Computed properties of Ni3Co2Pt (Pm)

This crystal was derived from NiPt (P2/m) by replacing 66.7% of the Pt by Co in an ordered pattern.

Our DFT code relaxed the cell in r2SCAN, with our DFT code's soft PAW datasets, plane waves to 500 eV, Gaussian smearing of 0.1 eV. That geometry also served for the hybrid HSE06 (our DFT code). A copy was also relaxed with PBEsol (our DFT code).

Computing times, on virtual CPUs of a shared AMD EPYC server
Method | k-points | One run
r2SCAN (our DFT code) | 5×12×4 | 3.9 min on 2 CPUs
r2SCAN (VASP) | 5×12×4 | not given
PBEsol (our DFT code) | 5×12×4 | 2.5 min on 2 CPUs
r2SCAN+rVV10 (our DFT code) | 5×12×4 | 2.4 min on 2 CPUs
HSE06 (our DFT code) | 5×11×4 | 4.1 min on 16 CPUs
One run is the wall time to compute the 12-atom cell from scratch, at fixed geometry with those k-points, plus any analysis of its bands, orbitals and charges, which differs between methods.

r2SCAN tends to overstate a metal's moments. HSE06 tends to make a metal's bands too wide and its moments too large, so a GGA is often nearer to measurement. The density of states is a broadened average over interpolated bands, and can be 20% or more from the value at the Fermi level itself. Bulk Ni3Co2Pt was computed with parallel spins. At its relaxed geometry under PBEsol, the lower of two antiparallel starts ends about 25 meV per magnetic atom higher, and no other order was tried. A review of the runs doubts the formation energy from HSE06 (our DFT code), as the run may have ended in a false, metastable or unconverged electronic or spin state.

The crystal is monoclinic (Pm). Its primitive cell in fractional coordinates:
a, b, c = 6.181, 2.567, 8.743 Å; α, β, γ = 90°, 90.34°, 90°
Ni 0.9992 0 0.9956
Ni 0.9977 0 0.4987
Ni 0.3234 0 0.33
Ni 0.6845 0 0.668
Ni 0.3144 0.5 0.0812
Ni 0.6668 0.5 0.9071
Co 0.3332 0 0.8426
Co 0.0021 0.5 0.2509
Co 0.9999 0.5 0.7554
Co 0.6804 0.5 0.4199
Pt 0.6593 0 0.1637
Pt 0.3392 0.5 0.5869

Formation energy (eV/atom): r2SCAN gives −0.029, PBEsol gives −0.010
Spin moment per atom (μB): r2SCAN gives 1.07, HSE06 gives 1.15, PBEsol gives 0.95
Volume per atom (Å³): r2SCAN gives 11.56, PBEsol gives 11.32
Density of states within 0.4 eV of E_F (states/eV per atom): r2SCAN gives 0.97, HSE06 gives 0.28, PBEsol gives 1.22

It has no band gap in r2SCAN, and the states at the Fermi level are mainly Ni d and Co d. It has none in HSE06 either.

At 0 K, the machine-learned potential PET-OMat-S finds no imaginary vibration in a supercell of 48 atoms. Its r2SCAN energy of mixing from NiPt and NiCo in the P2/m structure is +11 meV/atom.